Relaxed structures: Zn2SSe

The crystal structure of Zn2SSe was changed from R3m to P-4m2 or P3m1. The composition was held, and the atoms and the lattice relaxed within each structure's symmetry.

Zn2SSe (R3m), relaxed in PBEsol+U (VASP):
{"group": "R3m", "cell": {"a": 3.857, "c": 18.915}, "sites": [["S", "3a", 0, 0, 0.8783], ["Se", "3a", 0, 0, 0.3794], ["Zn", "3a", 0, 0, 0.5076], ["Zn", "3a", 0, 0, 0.9997]]}

Zn2SSe (R3m), relaxed in BEEF-vdW (VASP):
{"group": "R3m", "cell": {"a": 3.976, "c": 19.5}, "sites": [["S", "3a", 0, 0, 0.1216], ["Se", "3a", 0, 0, 0.6207], ["Zn", "3a", 0, 0, 0.0001], ["Zn", "3a", 0, 0, 0.4927]]}

Zn2SSe (P-4m2), relaxed in PBEsol+U (VASP):
{"group": "P-4m2", "cell": {"a": 3.857, "c": 5.456}, "sites": [["S", "1c", 0.5, 0.5, 0.5], ["Se", "1a", 0, 0, 0], ["Zn", "2g", 0, 0.5, 0.2634]]}

Zn2SSe (P3m1), relaxed in PBEsol+U (VASP):
{"group": "P3m1", "cell": {"a": 3.852, "c": 6.327}, "sites": [["S", "1b", "1/3", "2/3", 0.1124], ["Se", "1a", 0, 0, 0.6162], ["Zn", "1a", 0, 0, 0.0002], ["Zn", "1b", "1/3", "2/3", 0.4763]]}

Zn2SSe (P3m1), relaxed in BEEF-vdW (VASP):
{"group": "P3m1", "cell": {"a": 3.969, "c": 6.529}, "sites": [["S", "1b", "1/3", "2/3", 0.1131], ["Se", "1a", 0, 0, 0.616], ["Zn", "1a", 0, 0, 0.9994], ["Zn", "1b", "1/3", "2/3", 0.4766]]}
